Tetragonal Hf5FeSb2 from first principles

The starting structure is Materials Project mp-1212486.

VASP relaxed the atoms and the lattice in PBE, with PBE PAW potentials (Fe_pv, Sb, Hf_pv), a 520 eV cutoff, Gaussian smearing of 0.1 eV and 5×5×5 k-points along the computed cell's own vectors. The spins are collinear and spin–orbit coupling is left out, so no moment has an orbital part. An atom's moment is the part within a sphere round it, so the atoms' moments needn't add up to the cell's.

Computing times, on virtual CPUs of a shared Intel Xeon server
Method | k-points | Work | Runs | Total CPU time
PBE (VASP) | 5×5×5 | 1 cell of 16 atoms, relaxed | 4 | 2.4 h
A total includes any relaxation, mostly from another method's geometry, and further runs for band edges, spin states, other properties or references, whose cells and meshes can differ.

The PBE formation energy is against the pure elements, each relaxed by the same method, and has no fitted corrections. In a test on known compounds, such values lay typically 0.05 eV per atom from measured enthalpies, and over 0.18 in one case of ten. It doesn't show whether the crystal is stable against other compounds.

The crystal is tetragonal (I4/mcm). Its 16-atom cell in fractional coordinates:
a, b, c = 8.198, 8.198, 8.198 Å; α, β, γ = 96.61°, 96.61°, 140.33°
Fe 0.25 0.25 0
Fe 0.75 0.75 0
Sb 0.6646 0.1646 0.8292
Sb 0.3354 0.8354 0.1708
Sb 0.1646 0.3354 0.5
Sb 0.8354 0.6646 0.5
Hf 0.1994 0.0694 0.2688
Hf 0.8006 0.9306 0.7312
Hf 0.0694 0.8006 0.87
Hf 0.6994 0.4306 0.13
Hf 0.9306 0.1994 0.13
Hf 0.3006 0.5694 0.87
Hf 0.5694 0.6994 0.2688
Hf 0.4306 0.3006 0.7312
Hf 0.75 0.25 0.5
Hf 0.25 0.75 0.5

Spin moments in μB, in the same order of atoms:
PBE: 0.00 0.00 0.00 0.00 0.00 0.00 0.00 0.00 0.00 0.00 0.00 0.00 0.00 0.00 0.00 0.00

Property | Method and value
Net spin moment of the 16-atom cell | PBE gives 0.00 μB
Formation energy | PBE gives −0.424 eV/atom
Volume | PBE gives 20.68 Å³ per atom

In PBE the state given has no atom with a moment of 0.1 μB or more, and no gap or one of under 0.1 eV. Its spins started with sizes of 3 μB on Fe. The crystal was first relaxed from a start with parallel spins, and one other pattern of signs was then tried at that geometry. That ended with much the same moments as the first. An order that wasn't tried may lie lower. The relaxation kept the symmetry of the atoms and their starting spins. Any distortions of under 0.02 Å were then averaged out.